Relaxed structures: Ti3NbN4

Biaxial strain was applied to Ti3NbN4 in the (110) plane. Positive strain is tensile. The atoms and the rest of the lattice relaxed, so that the only stress is the imposed one.

Ti3NbN4 (I4/mmm), -0.5% biaxial strain in the (110) plane, relaxed in PBE (GPAW):
{"group": "Fmmm", "cell": {"a": 6.047, "b": 6.098, "c": 8.545}, "sites": [["N", "8e", 0.25, 0.25, 0], ["N", "8i", 0, 0, 0.2452], ["Nb", "4b", 0, 0, 0.5], ["Ti", "4a", 0, 0, 0], ["Ti", "8f", 0.25, 0.25, 0.25]]}

Ti3NbN4 (I4/mmm), +0.5% biaxial strain in the (110) plane, relaxed in PBE (GPAW):
{"group": "Fmmm", "cell": {"a": 6.057, "b": 6.108, "c": 8.631}, "sites": [["N", "8e", 0.25, 0.25, 0], ["N", "8i", 0, 0, 0.2454], ["Nb", "4b", 0, 0, 0.5], ["Ti", "4a", 0, 0, 0], ["Ti", "8f", 0.25, 0.25, 0.25]]}

Ti3NbN4 (I4/mmm), +1% biaxial strain in the (110) plane, relaxed in PBE (GPAW):
{"group": "Fmmm", "cell": {"a": 6.037, "b": 6.138, "c": 8.674}, "sites": [["N", "8e", 0.25, 0.25, 0], ["N", "8i", 0, 0, 0.2455], ["Nb", "4b", 0, 0, 0.5], ["Ti", "4a", 0, 0, 0], ["Ti", "8f", 0.25, 0.25, 0.25]]}

Ti3NbN4 (I4/mmm), +1% biaxial strain in the (110) plane, other dimensions held, relaxed in PBE (GPAW):
{"group": "Fmmm", "cell": {"a": 6.077, "b": 6.138, "c": 8.674}, "sites": [["N", "8e", 0.25, 0.25, 0], ["N", "8i", 0, 0, 0.2455], ["Nb", "4b", 0, 0, 0.5], ["Ti", "4a", 0, 0, 0], ["Ti", "8f", 0.25, 0.25, 0.25]]}
